Cubic Ba2TiSnS6 from first principles

This crystal was built from BaZrO3 (R-3c) by replacing Zr by Sn, then replacing 50% of the Sn by Ti in an ordered pattern, then replacing O by S.

Method
r2SCAN: meta-GGA DFT (our DFT code), gave the structure
PBEsol: plane-wave DFT (our DFT code), relaxed for itself
MACE-MPA-0: machine-learned potential, relaxed for itself
HSE06: hybrid DFT (our DFT code), relaxed for itself

Computing times, on virtual CPUs of a shared AMD EPYC server
Method | k-points | One run
r2SCAN (our DFT code) | 6×6×6 | 30 s on 1 CPU
r2SCAN (VASP) | 6×6×6 | not given
PBEsol (our DFT code) | 6×6×6 | 25 s on 1 CPU
mBEEF (VASP) | 6×6×6 | not given
HSE06 (our DFT code) | 6×6×6 | 41 s on 6 CPUs
MACE-MPA-0 | n/a | under 1 s on 1 CPU
One run is the wall time to compute the 10-atom cell from scratch, at fixed geometry with those k-points, plus any analysis of its bands, orbitals and charges, which differs between methods.

A machine-learned potential finds that this structure, once disturbed, distorts and gains at least 52 meV per atom. The formation energy's elemental references include the S8 molecule. HSE06 tends to make a metal's bands too wide and its moments too large, so a GGA is often nearer to measurement. The density of states is a broadened average over interpolated bands, and can be 20% or more from the value at the Fermi level itself.

Structure
The crystal is cubic, Fm-3m (No. 225), with a = 9.849 Å. Its sites are S 24e (0, 0, 0.245); Ti 4a (0, 0, 0); Sn 4b (0, 0, 1/2); Ba 8c (1/4, 1/4, 1/4).

Stability
At 0 K, r2SCAN finds it unstable, with imaginary vibration at the zone centre (down to 125i cm⁻¹).

Properties
Formation energy (eV/atom): r2SCAN gives −1.520, PBEsol gives −1.336, MACE-MPA-0 gives −1.246, HSE06 gives −1.392
Volume per atom (Å³): r2SCAN gives 23.88, PBEsol gives 23.23, MACE-MPA-0 gives 24.02, HSE06 gives 23.58
Bulk modulus (GPa): PBEsol gives 71, MACE-MPA-0 gives 66, HSE06 gives 75
Density of states at E_F (states/eV per atom): r2SCAN gives 0.18, PBEsol gives 0.21
Shear modulus (GPa): PBEsol gives 35, MACE-MPA-0 gives 30, HSE06 gives 39
Debye temperature from elasticity (K): PBEsol gives 323, MACE-MPA-0 gives 304, HSE06 gives 340

It has no band gap in r2SCAN, and the states at the Fermi level are mainly S p.